Relaxed structures: Mg2Sn2GeO8

In Mg2Sn2GeO8, every Sn atom was replaced by Si or Hf. Each began in the structure of Mg2Sn2GeO8, and the atoms and the lattice relaxed within its symmetry.

Mg2Sn2GeO8 (C2), relaxed in AM05 (VASP):
{"group": "C2", "cell": {"a": 10.143, "b": 5.965, "c": 5.243, "beta": 102.68}, "sites": [["Ge", "2b", 0, 0.744, 0.5], ["Mg", "4c", 0.208, 0.5024, 0.0976], ["O", "4c", 0.1028, 0.5205, 0.38], ["O", "4c", 0.1035, 0.9871, 0.3832], ["O", "4c", 0.1211, 0.7657, 0.8495], ["O", "4c", 0.1241, 0.2272, 0.8765], ["Sn", "2a", 0, 0.987, 0], ["Sn", "2b", 0, 0.2633, 0.5]]}

Mg2Sn2GeO8 (C2), relaxed in r2SCAN+D3(BJ)-ATM (our DFT code):
{"group": "C2", "cell": {"a": 10.025, "b": 5.924, "c": 5.212, "beta": 102.29}, "sites": [["Ge", "2b", 0, 0.7438, 0.5], ["Mg", "4c", 0.2078, 0.5025, 0.096], ["O", "4c", 0.1028, 0.5222, 0.3799], ["O", "4c", 0.1031, 0.9862, 0.3816], ["O", "4c", 0.1207, 0.7646, 0.8464], ["O", "4c", 0.1237, 0.2278, 0.8751], ["Sn", "2a", 0, 0.986, 0], ["Sn", "2b", 0, 0.2636, 0.5]]}

Mg2Sn2GeO8 (C2), relaxed in mBEEF (VASP):
{"group": "C2", "cell": {"a": 10.035, "b": 5.934, "c": 5.238, "beta": 102.02}, "sites": [["Ge", "2b", 0, 0.7396, 0.5], ["Mg", "4c", 0.2073, 0.5046, 0.0941], ["O", "4c", 0.102, 0.5221, 0.3782], ["O", "4c", 0.1024, 0.985, 0.3803], ["O", "4c", 0.1213, 0.7656, 0.8463], ["O", "4c", 0.1239, 0.229, 0.8743], ["Sn", "2a", 0, 0.9868, 0], ["Sn", "2b", 0, 0.2609, 0.5]]}

Mg2Si2GeO8 (C2), relaxed in PBEsol (our DFT code):
{"group": "C2", "cell": {"a": 10.09, "b": 5.59, "c": 4.637, "beta": 109.58}, "sites": [["Ge", "2b", 0, 0.7317, 0.5], ["Mg", "4c", 0.2214, 0.499, 0.1517], ["O", "4c", 0.1012, 0.0104, 0.4008], ["O", "4c", 0.1047, 0.2236, 0.8921], ["O", "4c", 0.1087, 0.4843, 0.44], ["O", "4c", 0.1089, 0.7831, 0.911], ["Si", "2a", 0, 0.0079, 0], ["Si", "2b", 0, 0.2596, 0.5]]}

Mg2Si2GeO8 (C2), relaxed in AM05 (VASP):
{"group": "C2", "cell": {"a": 10.088, "b": 5.605, "c": 4.649, "beta": 109.14}, "sites": [["Ge", "2b", 0, 0.7326, 0.5], ["Mg", "4c", 0.2211, 0.4989, 0.149], ["O", "4c", 0.1007, 0.0109, 0.3987], ["O", "4c", 0.1047, 0.2235, 0.8902], ["O", "4c", 0.1086, 0.4827, 0.4373], ["O", "4c", 0.1096, 0.7839, 0.9116], ["Si", "2a", 0, 0.0084, 0], ["Si", "2b", 0, 0.2593, 0.5]]}

Mg2Si2GeO8 (C2), relaxed in r2SCAN+D3(BJ)-ATM (our DFT code):
{"group": "C2", "cell": {"a": 10.052, "b": 5.563, "c": 4.614, "beta": 109.87}, "sites": [["Ge", "2b", 0, 0.7317, 0.5], ["Mg", "4c", 0.2217, 0.4991, 0.1534], ["O", "4c", 0.101, 0.0098, 0.4021], ["O", "4c", 0.1043, 0.2238, 0.8929], ["O", "4c", 0.1086, 0.4847, 0.4407], ["O", "4c", 0.1086, 0.7828, 0.9115], ["Si", "2a", 0, 0.0077, 0], ["Si", "2b", 0, 0.2602, 0.5]]}

Mg2Hf2GeO8 (C2), relaxed in PBEsol (our DFT code):
{"group": "C2", "cell": {"a": 10.204, "b": 5.998, "c": 5.219, "beta": 104.97}, "sites": [["Ge", "2b", 0, 0.7472, 0.5], ["Hf", "2a", 0, 0.9824, 0], ["Hf", "2b", 0, 0.2739, 0.5], ["Mg", "4c", 0.2119, 0.4999, 0.1103], ["O", "4c", 0.1026, 0.5234, 0.3822], ["O", "4c", 0.1034, 0.988, 0.3947], ["O", "4c", 0.1201, 0.7619, 0.8528], ["O", "4c", 0.1215, 0.225, 0.8862]]}

Mg2Hf2GeO8 (C2), relaxed in AM05 (VASP):
{"group": "C2", "cell": {"a": 10.199, "b": 5.995, "c": 5.222, "beta": 104.46}, "sites": [["Ge", "2b", 0, 0.7471, 0.5], ["Hf", "2a", 0, 0.9837, 0], ["Hf", "2b", 0, 0.2725, 0.5], ["Mg", "4c", 0.2111, 0.5, 0.1062], ["O", "4c", 0.1026, 0.5209, 0.3806], ["O", "4c", 0.1026, 0.9898, 0.3907], ["O", "4c", 0.1204, 0.763, 0.8537], ["O", "4c", 0.1209, 0.2247, 0.8834]]}

Mg2Hf2GeO8 (C2), relaxed in r2SCAN+D3(BJ)-ATM (our DFT code):
{"group": "C2", "cell": {"a": 10.113, "b": 5.978, "c": 5.229, "beta": 103.92}, "sites": [["Ge", "2b", 0, 0.7477, 0.5], ["Hf", "2a", 0, 0.9811, 0], ["Hf", "2b", 0, 0.2731, 0.5], ["Mg", "4c", 0.2101, 0.5004, 0.1036], ["O", "4c", 0.1021, 0.5249, 0.3785], ["O", "4c", 0.1027, 0.9867, 0.3898], ["O", "4c", 0.1206, 0.7614, 0.8478], ["O", "4c", 0.1221, 0.2256, 0.8824]]}

Mg2Hf2GeO8 (C2), relaxed in mBEEF (VASP):
{"group": "C2", "cell": {"a": 10.098, "b": 5.961, "c": 5.22, "beta": 103.24}, "sites": [["Ge", "2b", 0, 0.7487, 0.5], ["Hf", "2a", 0, 0.9818, 0], ["Hf", "2b", 0, 0.2729, 0.5], ["Mg", "4c", 0.2092, 0.5004, 0.0992], ["O", "4c", 0.1009, 0.9871, 0.3851], ["O", "4c", 0.1016, 0.5234, 0.378], ["O", "4c", 0.1207, 0.7624, 0.8484], ["O", "4c", 0.1215, 0.2251, 0.879]]}
